Computed properties of BaPt3Ni2 (P6/mmm)

BaPt3Ni2 was derived from BaPt3Cu2 (P6/mmm) by replacing Cu by Ni.

Our DFT code relaxed the cell in r2SCAN, with our DFT code's soft PAW datasets, plane waves to 500 eV, Gaussian smearing of 0.1 eV. A copy was also relaxed with the hybrid HSE06 (our DFT code), PBEsol (our DFT code) and the machine-learned potential MACE-MPA-0.

Computing times, on virtual CPUs of a shared AMD EPYC server
Method | k-points | One run
r2SCAN (our DFT code) | 8×8×9 | 39 s on 1 CPU
PBEsol (our DFT code) | 8×8×9 | 28 s on 1 CPU
rSCAN (GPAW) | 8×8×9 | not given
OFR2 (VASP) | 8×8×9 | not given
HSE06 (our DFT code) | 7×7×7 | 34 s on 6 CPUs
MACE-MPA-0 | n/a | under 1 s on 1 CPU
PBEsol+DMFT (w2dynamics) | 12×10×10 | not given
One run is the wall time to compute the 6-atom cell from scratch, at fixed geometry with those k-points, plus any analysis of its bands, orbitals and charges, which differs between methods. DMFT's k-points and times are for primitive cells, which can have fewer atoms, and one run covers its bands and all the iterations of its loop.

The properties listed below are for a state with no moment on Ni. HSE06 tends to make a metal's bands too wide and its moments too large, so a GGA is often nearer to measurement. The density of states is a broadened average over interpolated bands, and can be 20% or more from the value at the Fermi level itself.

Hexagonal, P6/mmm (No. 191), with a = 5.488 Å, c = 4.012 Å
Ni 2c (1/3, 2/3, 0)
Ba 1a (0, 0, 0)
Pt 3g (0, 1/2, 1/2)

Property | Method and value
Formation energy (eV/atom) | r2SCAN gives −0.454, HSE06 gives −0.417, PBEsol gives −0.401, MACE-MPA-0 gives −0.388
Volume per atom (Å³) | r2SCAN gives 17.44, HSE06 gives 17.35, PBEsol gives 17.03, MACE-MPA-0 gives 18.04
Bulk modulus (GPa) | PBEsol gives 163, MACE-MPA-0 gives 132
Density of states at E_F (states/eV per atom) | r2SCAN gives 0.79, HSE06 gives 0.62, PBEsol gives 0.85
Shear modulus (GPa) | PBEsol gives 75, MACE-MPA-0 gives 56
Debye temperature from elasticity (K) | PBEsol gives 302, MACE-MPA-0 gives 266
Highest phonon at Γ (cm⁻¹) | r2SCAN gives 257, HSE06 gives 257, PBEsol gives 267, MACE-MPA-0 gives 229

It has no band gap in r2SCAN, and the states at the Fermi level are mainly Ni d and Pt d. It has none in HSE06 either. Dynamical mean-field theory (PBEsol+DMFT in w2dynamics; U = 8.5 eV and J = 0.93 eV on Ni d) describes the paramagnet at 600 K. Such results depend on U and J. The paramagnet is a Fermi liquid. It has a mass enhancement of 2.0 and no large unscreened d moment.

At 0 K, r2SCAN finds no imaginary vibration at the zone centre.